Hexagonal SmNd from first principles

The starting structure is that of Nd (P6_3/mmc), with half of the Nd replaced by Sm in one ordered arrangement.

We optimised the atoms and lattice with plane-wave PBEsol, keeping the symmetry. For comparison we relaxed it with the machine-learned potential MACE-MPA-0.

Computing times, on virtual CPUs of a shared Intel Xeon (Granite Rapids) server
Method | k-points | One run
PBEsol | 11×11×3 | 2.1 min on 1 CPU
MACE-MPA-0 | n/a | under 1 s on 1 CPU
One run is the wall time to compute the 4-atom cell from scratch, at fixed geometry with those k-points, plus any analysis of its bands, orbitals and charges, which differs between methods.

The density of states is a broadened average over interpolated bands, and can be 20% or more from the value at the Fermi level itself. In a related crystal, the mean Fermi velocity still moved on a denser k-mesh. PBEsol: Without U the 4f levels lie too near the Fermi level. The Fermi velocity is from interpolated bands, which at times puts it 10 to 20% too low. The spins were started parallel, and another order may lie lower.

data_SmNd
_symmetry_space_group_name_H-M 'P63/mmc'
_symmetry_Int_Tables_number 194
_cell_length_a 3.586
_cell_length_b 3.586
_cell_length_c 11.582
_cell_angle_alpha 90
_cell_angle_beta 90
_cell_angle_gamma 120
loop_
_atom_site_label
_atom_site_fract_x
_atom_site_fract_y
_atom_site_fract_z
Nd1 0.3333 0.6667 0.25
Sm1 0 0 0

Property | PBEsol | MACE-MPA-0
Formation energy (eV/atom) | 0.044 | 0.004
Spin moment per atom (μB) | 5.29 | n/a
Volume per atom (Å³) | 32.24 | 34.78
Bulk modulus (GPa) | n/a | 33
Density of states at E_F (states/eV per atom) | 6.85 | n/a
Mean Fermi velocity (10⁵ m/s) | 0.6 | n/a

It has no band gap in PBEsol, and the states at the Fermi level are mainly Sm f and Nd f.

At 0 K, MACE-MPA-0 finds no imaginary vibration in a supercell of 64 atoms. In PBEsol it is unstable against its elements.